Relaxed structures: GeC

One point defect at a time was put into GeC: C vacancy; Li interstitial. The perfect cell has 32 atoms. Its lattice was held, and the atoms relaxed.

GeC (F-43m), relaxed in PBEsol (GPAW):
{"group": "F-43m", "cell": {"a": 4.579}, "sites": [["C", "4a", 0, 0, 0], ["Ge", "4d", 0.25, 0.25, 0.75]]}

A neutral C vacancy in GeC (F-43m), 32-atom cell, spin-polarized, relaxed in r2SCAN (VASP):
{"group": "I-43m", "cell": {"a": 9.142}, "sites": [["C", "6b", 0, 0, 0.5], ["C", "24g", 0.0007, 0.25, 0.75], ["Ge", "8c", 0.1224, 0.1224, 0.1224], ["Ge", "24g", 0.1252, 0.1252, 0.6254]]}

A neutral C vacancy in GeC (F-43m), 32-atom cell, spin-polarized, relaxed in PBEsol (GPAW) (doubtful):
{"group": "I-43m", "cell": {"a": 9.158}, "sites": [["C", "6b", 0, 0, 0.5], ["C", "24g", 0.0006, 0.2497, 0.7503], ["Ge", "8c", 0.1218, 0.1218, 0.1218], ["Ge", "24g", 0.1253, 0.1253, 0.6254]]}

A neutral Li interstitial in GeC (F-43m), 32-atom cell, spin-polarized, relaxed in r2SCAN (VASP):
{"group": "I-43m", "cell": {"a": 9.142}, "sites": [["C", "8c", 0.1251, 0.1251, 0.1251], ["C", "24g", 0.1233, 0.3739, 0.3739], ["Ge", "8c", 0.2498, 0.2498, 0.7502], ["Ge", "12d", 0, 0.25, 0.5], ["Ge", "12e", 0, 0, 0.2587], ["Li", "2a", 0, 0, 0]]}

A neutral Li interstitial in GeC (F-43m), 32-atom cell, spin-polarized, relaxed in PBEsol (GPAW):
{"group": "I-43m", "cell": {"a": 9.158}, "sites": [["C", "8c", 0.1252, 0.1252, 0.1252], ["C", "24g", 0.1233, 0.3738, 0.3738], ["Ge", "8c", 0.2498, 0.2498, 0.7502], ["Ge", "12d", 0, 0.25, 0.5], ["Ge", "12e", 0, 0, 0.2587], ["Li", "2a", 0, 0, 0]]}
